Relaxed structures: ZnAl2Se4

The Zn and Al atoms of ZnAl2Se4 were arranged in different patterns on the sites that they share. All patterns used one cell of 14 atoms with 6 of these sites, and the atoms and the lattice relaxed.

ZnAl2Se4 (C2), relaxed in PBE (VASP):
{"group": "C2", "cell": {"a": 7.962, "b": 10.98, "c": 5.63, "beta": 134.99}, "sites": [["Al", "2a", 0, 0.5, 0], ["Al", "2b", 0, 0.25, 0.5], ["Se", "4c", 0.2371, 0.6321, 0.4887], ["Se", "4c", 0.2485, 0.8679, 0.9856], ["Zn", "2a", 0, 0, 0]]}

ZnAl2Se4 (Fmm2), relaxed in PBE (VASP):
{"group": "Fmm2", "cell": {"a": 7.769, "b": 7.772, "c": 11.44}, "sites": [["Al", "8b", 0.25, 0.25, 0.5], ["Se", "8c", 0, 0.2351, 0.1278], ["Se", "8d", 0.235, 0, 0.3722], ["Zn", "4a", 0, 0, 0.75]]}

ZnAl2Se4 (Aem2), relaxed in PBE (VASP):
{"group": "Aem2", "cell": {"a": 7.967, "b": 7.945, "c": 11.014}, "sites": [["Al", "4b", 0.5, 0, 0.4927], ["Al", "4c", 0.2475, 0.25, 0.7499], ["Se", "4c", 0.0081, 0.25, 0.1381], ["Se", "4c", 0.4935, 0.25, 0.1262], ["Se", "8d", 0.2528, 0.0077, 0.3677], ["Zn", "4a", 0, 0, 0.0076]]}

ZnAl2Se4 (Ama2), relaxed in PBE (VASP):
{"group": "Ama2", "cell": {"a": 7.957, "b": 7.955, "c": 11.025}, "sites": [["Al", "4a", 0, 0, 0.5075], ["Al", "4b", 0.25, 0.2353, 0.7503], ["Se", "4b", 0.25, 0.4835, 0.3644], ["Se", "4b", 0.25, 0.4992, 0.8724], ["Se", "8c", 0.0064, 0.2505, 0.1317], ["Zn", "4a", 0, 0, 0.992]]}
